Relaxed structures: Hf2ZrTiN4

One point defect at a time was put into Hf2ZrTiN4: Hf vacancy (site 1 of 2); Ti-on-Hf antisite (site 2 of 2). The perfect cell has 32 atoms. Its lattice was held, and the atoms relaxed.

A neutral Hf vacancy (site 1 of 2) in Hf2ZrTiN4 (R3m), 32-atom cell, relaxed in PBEsol (VASP):
{"group": "R3m", "cell": {"a": 6.29, "c": 30.725}, "sites": [["Hf", "3a", 0, 0, 0.2482], ["Hf", "9b", 0.1672, 0.3344, 0.3365], ["Hf", "9b", 0.1692, 0.3384, 0.5857], ["N", "3a", 0, 0, 0.1201], ["N", "3a", 0, 0, 0.377], ["N", "3a", 0, 0, 0.627], ["N", "3a", 0, 0, 0.876], ["N", "9b", 0.0012, 0.5006, 0.1204], ["N", "9b", 0.0104, 0.5052, 0.378], ["N", "9b", 0.1695, 0.339, 0.2095], ["N", "9b", 0.1735, 0.3471, 0.9581], ["Ti", "3a", 0, 0, 0.7531], ["Ti", "9b", 0.0152, 0.5076, 0.7476], ["Zr", "3a", 0, 0, 0.4965], ["Zr", "9b", 0.1675, 0.3349, 0.8308]]}

A neutral Ti-on-Hf antisite (site 2 of 2) in Hf2ZrTiN4 (R3m), 32-atom cell, relaxed in PBEsol (VASP):
{"group": "R3m", "cell": {"a": 6.29, "c": 30.725}, "sites": [["Hf", "3a", 0, 0, 0.5029], ["Hf", "9b", 0, 0.5, 0.7502], ["Hf", "9b", 0.0025, 0.5012, 0.5019], ["N", "3a", 0, 0, 0.1264], ["N", "3a", 0, 0, 0.3756], ["N", "3a", 0, 0, 0.6207], ["N", "3a", 0, 0, 0.877], ["N", "9b", 0.0005, 0.5002, 0.8768], ["N", "9b", 0.0022, 0.5011, 0.3762], ["N", "9b", 0.1671, 0.3342, 0.9543], ["N", "9b", 0.1675, 0.3349, 0.4593], ["Ti", "3a", 0, 0, 0.25], ["Ti", "3a", 0, 0, 0.7501], ["Ti", "9b", 0.1669, 0.3339, 0.5834], ["Zr", "3a", 0, 0, 0.9971], ["Zr", "9b", 0.1679, 0.3358, 0.3313]]}
